Computed properties of YRuGa5 (P4/mmm)

The starting structure is a calculated one from the Alexandria database (agm002151286).

The geometry is from r2SCAN (our DFT code, 500 eV cutoff) under symmetry constraints. Values from the hybrid HSE06 (our DFT code) and PBEsol (our DFT code) follow a separate relaxation.

Computing times, on virtual CPUs of a shared AMD EPYC server
Method | k-points | One run
r2SCAN (our DFT code) | 8×8×5 | 40 s on 1 CPU
PBEsol (our DFT code) | 8×8×5 | 26 s on 1 CPU
MS2 (VASP) | 8×8×5 | not given
HSE06 (our DFT code) | 7×7×4 | 38 s on 4 CPUs
PBEsol+DMFT (w2dynamics) | 10×10×6 | not given
One run is the wall time to compute the 7-atom cell from scratch, at fixed geometry with those k-points, plus any analysis of its bands, orbitals and charges, which differs between methods. DMFT's k-points and times are for primitive cells, which can have fewer atoms, and one run covers its bands and all the iterations of its loop.

The resistivity is only the part that phonons cause in a perfect, ordered crystal, by the Boltzmann equation with harmonic phonons and no thermal expansion. In tests, half of 74 compounds measured 1.1 to 2 times r2SCAN's value, or 1.2 to 2.1 times PBEsol's, in part from their defects. A quarter measured more, carbides often several times as much, and a few about a third less than was computed. The mean over directions is the inverse of the mean conductivity, and is near a polycrystal's value. HSE06 tends to make a metal's bands too wide and its moments too large, so a GGA is often nearer to measurement. The density of states is a broadened average over interpolated bands, and can be 20% or more from the value at the Fermi level itself.

The crystal is tetragonal (P4/mmm). Its primitive cell in POSCAR format:
YRuGa5
1.0
4.2806 0 0
0 4.2806 0
0 0 6.8782
Ga Y Ru
5 1 1
Direct
0.5 0.5 0
0 0.5 0.3064
0 0.5 0.6936
0.5 0 0.3064
0.5 0 0.6936
0 0 0
0 0 0.5

Property | r2SCAN | HSE06 | PBEsol
Formation energy (eV/atom) | −0.523 | −0.572 | −0.513
Volume per atom (Å³) | 18.00 | 18.07 | 17.66
Resistivity from phonons at 300 K (mean over directions), in μΩ cm | 20.8 | n/a | 18.5
Bulk modulus (GPa) | n/a | 96 | 100
Density of states at E_F (states/eV per atom) | 0.31 | 0.26 | 0.33
Shear modulus (GPa) | n/a | 56 | 57

It has no band gap in r2SCAN, and the states at the Fermi level are mainly Ga p and Ru d. It has none in HSE06 either. Dynamical mean-field theory (PBEsol+DMFT in w2dynamics; U = 4.7 eV and J = 0.62 eV on Ru d) describes the paramagnet at 600 K. Such results depend on U and J. The paramagnet is a Fermi liquid. It has a mass enhancement of 1.0 and no large unscreened d moment.

At 0 K, r2SCAN finds no imaginary vibration in a supercell of 126 atoms, though the machine-learned potential MACE-MPA-0 finds a vibration that is very soft or unstable.